Relaxed structures: LaYAuZn

In LaYAuZn, one Au atom in 8 was replaced by Cu or Ag. All runs used one cell of 32 atoms, in which the atoms and the lattice relaxed.

LaYAuZn (F-43m), relaxed in HSE06:
{"group": "F-43m", "cell": {"a": 7.396}, "sites": [["Au", "4d", 0.25, 0.25, 0.75], ["La", "4a", 0, 0, 0], ["Y", "4b", 0, 0, 0.5], ["Zn", "4c", 0.25, 0.25, 0.25]]}

Cu substituting for Au in LaYAuZn (F-43m), 1 in 8, relaxed in r2SCAN:
{"group": "F-43m", "cell": {"a": 14.697}, "sites": [["Au", "4c", 0.25, 0.25, 0.25], ["Au", "24f", 0, 0, 0.2514], ["Cu", "4d", 0.25, 0.25, 0.75], ["La", "16e", 0.1254, 0.1254, 0.1254], ["La", "16e", 0.1278, 0.1278, 0.6278], ["Y", "16e", 0.1239, 0.1239, 0.3761], ["Y", "16e", 0.1249, 0.1249, 0.8751], ["Zn", "4a", 0, 0, 0], ["Zn", "4b", 0, 0, 0.5], ["Zn", "24g", 0.0014, 0.25, 0.75]]}

Cu substituting for Au in LaYAuZn (F-43m), 1 in 8, relaxed in PBEsol:
{"group": "F-43m", "cell": {"a": 14.505}, "sites": [["Au", "4c", 0.25, 0.25, 0.25], ["Au", "24f", 0, 0, 0.2514], ["Cu", "4d", 0.25, 0.25, 0.75], ["La", "16e", 0.125, 0.125, 0.125], ["La", "16e", 0.1276, 0.1276, 0.6276], ["Y", "16e", 0.1242, 0.1242, 0.3758], ["Y", "16e", 0.1256, 0.1256, 0.8744], ["Zn", "4a", 0, 0, 0], ["Zn", "4b", 0, 0, 0.5], ["Zn", "24g", 0.0009, 0.25, 0.75]]}

Cu substituting for Au in LaYAuZn (F-43m), 1 in 8, relaxed in HSE06:
{"group": "F-43m", "cell": {"a": 14.767}, "sites": [["Au", "4c", 0.25, 0.25, 0.25], ["Au", "24f", 0, 0, 0.251], ["Cu", "4d", 0.25, 0.25, 0.75], ["La", "16e", 0.1254, 0.1254, 0.1254], ["La", "16e", 0.127, 0.127, 0.627], ["Y", "16e", 0.1244, 0.1244, 0.3756], ["Y", "16e", 0.1248, 0.1248, 0.8752], ["Zn", "4a", 0, 0, 0], ["Zn", "4b", 0, 0, 0.5], ["Zn", "24g", 0.0017, 0.25, 0.75]]}

Ag substituting for Au in LaYAuZn (F-43m), 1 in 8, relaxed in r2SCAN:
{"group": "F-43m", "cell": {"a": 14.739}, "sites": [["Ag", "4d", 0.25, 0.25, 0.75], ["Au", "4c", 0.25, 0.25, 0.25], ["Au", "24f", 0, 0, 0.2494], ["La", "16e", 0.1242, 0.1242, 0.6242], ["La", "16e", 0.1258, 0.1258, 0.1258], ["Y", "16e", 0.1232, 0.1232, 0.8768], ["Y", "16e", 0.1253, 0.1253, 0.3747], ["Zn", "4a", 0, 0, 0], ["Zn", "4b", 0, 0, 0.5], ["Zn", "24g", 0.0031, 0.25, 0.75]]}

Ag substituting for Au in LaYAuZn (F-43m), 1 in 8, relaxed in PBEsol:
{"group": "F-43m", "cell": {"a": 14.546}, "sites": [["Ag", "4d", 0.25, 0.25, 0.75], ["Au", "4c", 0.25, 0.25, 0.25], ["Au", "24f", 0, 0, 0.2494], ["La", "16e", 0.1241, 0.1241, 0.6241], ["La", "16e", 0.1257, 0.1257, 0.1257], ["Y", "16e", 0.1236, 0.1236, 0.8764], ["Y", "16e", 0.1253, 0.1253, 0.3747], ["Zn", "4a", 0, 0, 0], ["Zn", "4b", 0, 0, 0.5], ["Zn", "24g", 0.0029, 0.25, 0.75]]}

Ag substituting for Au in LaYAuZn (F-43m), 1 in 8, relaxed in HSE06:
{"group": "F-43m", "cell": {"a": 14.806}, "sites": [["Ag", "4d", 0.25, 0.25, 0.75], ["Au", "4c", 0.25, 0.25, 0.25], ["Au", "24f", 0, 0, 0.2495], ["La", "16e", 0.124, 0.124, 0.624], ["La", "16e", 0.1257, 0.1257, 0.1257], ["Y", "16e", 0.1233, 0.1233, 0.8767], ["Y", "16e", 0.1253, 0.1253, 0.3747], ["Zn", "4a", 0, 0, 0], ["Zn", "4b", 0, 0, 0.5], ["Zn", "24g", 0.0029, 0.25, 0.75]]}
